Relaxed structures: PtSeTe

In PtSeTe, every Pt atom was replaced by Mo or Sn. Each began in the structure of PtSeTe, and the atoms and the lattice relaxed within its symmetry.

MoSeTe (P3m1), unstable to distortion according to a learned potential, relaxed in rev-vdW-DF2 (VASP):
{"group": "P3m1", "cell": {"a": 3.391, "c": 6.863}, "sites": [["Mo", "1c", "2/3", "1/3", 0.9845], ["Se", "1a", 0, 0, 0.747], ["Te", "1b", "1/3", "2/3", 0.2685]]}

SnSeTe (P3m1), relaxed in rev-vdW-DF2 (VASP):
{"group": "P3m1", "cell": {"a": 4.178, "c": 5.539}, "sites": [["Se", "1a", 0, 0, 0.7019], ["Sn", "1c", "2/3", "1/3", 0.9877], ["Te", "1b", "1/3", "2/3", 0.3104]]}
